Relaxed structures: Mn2Pt2SnSb

In Mn2Pt2SnSb, every Mn atom was replaced by Cr, Fe, Co or Re. Each began in the structure of Mn2Pt2SnSb, and the atoms and the lattice relaxed within its symmetry.

Re2Pt2SnSb (R3m), held on the lattice of Mn2Pt2SnSb, spin-polarized, relaxed in PBEsol (VASP):
{"group": "R3m", "cell": {"a": 4.326, "c": 21.215}, "sites": [["Pt", "3a", 0, 0, 0.1346], ["Pt", "3a", 0, 0, 0.6143], ["Re", "3a", 0, 0, 0.0081], ["Re", "3a", 0, 0, 0.4912], ["Sb", "3a", 0, 0, 0.2588], ["Sn", "3a", 0, 0, 0.743]]}
